Relaxed structures: La2Sb

Films of La2Sb with (001) faces were cut to different thicknesses. Each has the bulk's composition, and bare surfaces. The in-plane lattice was held at the bulk's, and all atoms relaxed.

La2Sb (Pnma), relaxed in r2SCAN:
{"group": "Pnma", "cell": {"a": 7.337, "b": 4.96, "c": 10.686}, "sites": [["La", "4c", 0.0883, 0.25, 0.8009], ["La", "4c", 0.154, 0.25, 0.4441], ["Sb", "4c", 0.1964, 0.25, 0.1266]]}

La2Sb (Pnma), relaxed in PBEsol (doubtful: it relaxed to a cell whose proportions differ from the given one's by over 8%):
{"group": "Pnma", "cell": {"a": 6.88, "b": 5.041, "c": 10.478}, "sites": [["La", "4c", 0.0901, 0.25, 0.7925], ["La", "4c", 0.1683, 0.25, 0.4433], ["Sb", "4c", 0.1895, 0.25, 0.1228]]}

The (001) surface of La2Sb (Pnma), 5.2 Å film, relaxed in r2SCAN:
6
Lattice="7.3385 0 0 0 4.9597 0 0 0 17.0502" pbc="T T F"
La 6.082 3.72 6.644
Sb 2.395 3.72 7.19
La 0.568 1.24 8.535
La 4.237 1.24 8.515
Sb 6.064 3.72 9.86
La 2.412 3.72 10.407

The (001) surface of La2Sb (Pnma), 5.2 Å film, relaxed in PBEsol:
6
Lattice="6.8804 0 0 0 5.0406 0 0 0 17.0502" pbc="T T F"
La 5.693 3.78 6.728
Sb 2.254 3.78 7.145
La 0.533 1.26 8.524
La 3.973 1.26 8.526
Sb 5.694 3.78 9.905
La 2.253 3.78 10.322

The (001) surface of La2Sb (Pnma), 10.5 Å film, relaxed in r2SCAN:
12
Lattice="7.3385 0 0 0 4.9597 0 0 0 22.2889" pbc="T T F"
La 6.572 3.72 6.526
Sb 2.328 3.72 7.18
La 4.323 1.24 8.037
La 0.642 1.24 8.932
Sb 5.907 3.72 9.756
La 2.492 3.72 10.541
La 4.846 1.24 11.748
Sb 1.432 1.24 12.533
La 6.697 3.72 13.357
La 3.015 3.72 14.252
Sb 5.01 1.24 15.109
La 0.767 1.24 15.763

The (001) surface of La2Sb (Pnma), 10.5 Å film, relaxed in PBEsol:
12
Lattice="6.8804 0 0 0 5.0406 0 0 0 22.2889" pbc="T T F"
La 5.935 3.78 6.666
Sb 2.234 3.78 7.183
La 4.071 1.26 8.195
La 0.623 1.26 8.904
Sb 5.592 3.78 9.867
La 2.263 3.78 10.522
La 4.617 1.26 11.767
Sb 1.289 1.26 12.421
La 6.257 3.78 13.385
La 2.809 3.78 14.094
Sb 4.646 1.26 15.105
La 0.945 1.26 15.623

The (001) surface of La2Sb (Pnma), 15.7 Å film, relaxed in r2SCAN:
18
Lattice="7.3385 0 0 0 4.9597 0 0 0 27.5276" pbc="T T F"
La 6.523 3.72 6.481
Sb 2.276 3.72 7.122
La 4.266 1.24 7.989
La 0.58 1.24 8.875
Sb 5.851 3.72 9.703
La 2.444 3.72 10.481
La 4.763 1.24 11.683
Sb 1.387 1.24 12.44
La 6.639 3.72 13.219
La 2.97 3.72 14.308
Sb 5.056 1.24 15.088
La 1.093 1.24 15.845
La 6.113 3.72 17.046
Sb 2.182 3.72 17.824
La 4.249 1.24 18.653
La 0.596 1.24 19.539
Sb 5.945 3.72 20.406
La 2.854 3.72 21.047

The (001) surface of La2Sb (Pnma), 15.7 Å film, relaxed in PBEsol:
18
Lattice="6.8804 0 0 0 5.0406 0 0 0 27.5276" pbc="T T F"
La 5.865 3.78 6.682
Sb 2.19 3.78 7.164
La 4.001 1.26 8.218
La 0.583 1.26 8.852
Sb 5.572 3.78 9.865
La 2.249 3.78 10.512
La 4.594 1.26 11.751
Sb 1.283 1.26 12.405
La 6.224 3.78 13.308
La 2.783 3.78 14.22
Sb 4.724 1.26 15.123
La 1.154 1.26 15.777
La 5.689 3.78 17.015
Sb 2.132 3.78 17.663
La 4.023 1.26 18.676
La 0.561 1.26 19.31
Sb 5.63 3.78 20.364
La 2.425 3.78 20.845

The (001) surface of La2Sb (Pnma), 21.0 Å film, relaxed in r2SCAN:
24
Lattice="7.3385 0 0 0 4.9597 0 0 0 32.7663" pbc="T T F"
La 6.589 3.72 6.43
Sb 2.339 3.72 7.075
La 4.33 1.24 7.935
La 0.648 1.24 8.83
Sb 5.912 3.72 9.65
La 2.507 3.72 10.434
La 4.824 1.24 11.629
Sb 1.447 1.24 12.387
La 6.697 3.72 13.169
La 3.024 3.72 14.259
Sb 5.111 1.24 15.025
La 1.126 1.24 15.786
La 6.213 3.72 16.98
Sb 2.228 3.72 17.742
La 4.314 1.24 18.507
La 0.642 1.24 19.597
Sb 5.892 3.72 20.38
La 2.514 3.72 21.137
La 4.832 1.24 22.332
Sb 1.426 1.24 23.116
La 6.691 3.72 23.936
La 3.008 3.72 24.831
Sb 4.999 1.24 25.691
La 0.75 1.24 26.336

The (001) surface of La2Sb (Pnma), 21.0 Å film, relaxed in PBEsol:
24
Lattice="6.8804 0 0 0 5.0406 0 0 0 32.7663" pbc="T T F"
La 5.919 3.78 6.677
Sb 2.239 3.78 7.17
La 4.052 1.26 8.21
La 0.636 1.26 8.854
Sb 5.616 3.78 9.86
La 2.295 3.78 10.517
La 4.646 1.26 11.749
Sb 1.33 1.26 12.405
La 6.277 3.78 13.315
La 2.82 3.78 14.21
Sb 4.746 1.26 15.099
La 1.156 1.26 15.782
La 5.724 3.78 16.984
Sb 2.135 3.78 17.668
La 4.06 1.26 18.556
La 0.604 1.26 19.451
Sb 5.551 3.78 20.361
La 2.235 3.78 21.017
La 4.586 1.26 22.249
Sb 1.264 1.26 22.907
La 6.244 3.78 23.912
La 2.828 3.78 24.557
Sb 4.641 1.26 25.597
La 0.961 1.26 26.089
